Relaxed structures: Ta3CN2

Biaxial strain was applied to Ta3CN2 in the (010) plane. Positive strain is tensile. Indices refer to the conventional cell of the ordered crystal (Amm2). On the hexagonal axes of the simpler crystal in which C and N aren't told apart, (010) is of the type {10-10}. The atoms and the rest of the lattice relaxed, so that the only stress is the imposed one.

Ta3CN2 (Amm2), +0.5% biaxial strain in the (010) plane, relaxed in PBEsol (VASP):
{"group": "Amm2", "cell": {"a": 2.926, "b": 9.123, "c": 5.197}, "sites": [["C", "2a", 0, 0, 0.607], ["N", "4d", 0, 0.1962, 0.1937], ["Ta", "2a", 0, 0, 0.007], ["Ta", "4e", 0.5, 0.166, 0.4993]]}

Ta3CN2 (Amm2), +1% biaxial strain in the (010) plane, relaxed in PBEsol (VASP):
{"group": "Amm2", "cell": {"a": 2.94, "b": 9.092, "c": 5.223}, "sites": [["C", "2a", 0, 0, 0.6072], ["N", "4d", 0, 0.1962, 0.1941], ["Ta", "2a", 0, 0, 0.0062], ["Ta", "4e", 0.5, 0.1662, 0.4992]]}

Ta3CN2 (Amm2), +1.5% biaxial strain in the (010) plane, relaxed in PBEsol (VASP):
{"group": "Amm2", "cell": {"a": 2.955, "b": 9.062, "c": 5.249}, "sites": [["C", "2a", 0, 0, 0.3926], ["N", "4d", 0, 0.196, 0.8056], ["Ta", "2a", 0, 0, 0.9947], ["Ta", "4e", 0.5, 0.1664, 0.5007]]}

Ta3CN2 (Amm2), +1.5% biaxial strain in the (010) plane, other dimensions held, relaxed in PBEsol (VASP):
{"group": "Amm2", "cell": {"a": 2.955, "b": 9.154, "c": 5.249}, "sites": [["C", "2a", 0, 0, 0.6079], ["N", "4d", 0, 0.1957, 0.1936], ["Ta", "2a", 0, 0, 0.0065], ["Ta", "4e", 0.5, 0.166, 0.4992]]}
